Computed properties of Au3Sn (Fm-3m)

This crystal was modelled from Au3Pb (Fm-3m) by replacing Pb by Sn.

The geometry is from r2SCAN (VASP, 450 eV cutoff) under symmetry constraints. Values from PBEsol (VASP), the machine-learned potential PET-OMat-S and TPSS (VASP) follow a separate relaxation.

Computing times, on virtual CPUs of a shared Intel Xeon server
Method | k-points | One run
r2SCAN (VASP) | 9×9×9 | not given
r2SCAN (GPAW) | 9×9×9 | 2.3 min on 2 CPUs
PBEsol (VASP) | 9×9×9 | not given
TPSS (VASP) | 9×9×9 | not given
PET-OMat-S | n/a | under 1 s on 1 CPU
One run is the wall time to compute the 4-atom cell from scratch, at fixed geometry with those k-points, plus any analysis of its bands, orbitals and charges, which differs between methods.

A machine-learned potential finds that this structure, once disturbed, distorts and gains at least 50 meV per atom. The Fermi velocity is from interpolated bands, which at times puts it 10 to 20% too low. The density of states is a broadened average over interpolated bands, and can be 20% or more from the value at the Fermi level itself.

The crystal is cubic (Fm-3m). Its primitive cell in POSCAR format:
Au3Sn
1.0
0 3.3811 3.3811
3.3811 0 3.3811
3.3811 3.3811 0
Au Sn
3 1
Direct
0.75 0.75 0.75
0.25 0.25 0.25
0 0 0
0.5 0.5 0.5

Property | Method and value
Formation energy (eV/atom) | r2SCAN gives 0.027, PBEsol gives −0.042, PET-OMat-S gives −0.035, TPSS gives −0.062
Volume per atom (Å³) | r2SCAN gives 19.33, PBEsol gives 18.71, PET-OMat-S gives 19.79, TPSS gives 19.14
Density of states at E_F (states/eV per atom) | r2SCAN gives 0.20, PBEsol gives 0.21, TPSS gives 0.21
Highest phonon at Γ (cm⁻¹) | r2SCAN gives 96, PBEsol gives 109, PET-OMat-S gives 96
Mean Fermi velocity (10⁵ m/s) | r2SCAN gives 11.5, PBEsol gives 10.7, TPSS gives 10.9

It has no band gap in r2SCAN.

At 0 K, r2SCAN finds no imaginary vibration at the zone centre, though PBEsol finds almost no stiffness against one strain. In r2SCAN it is unstable against its elements.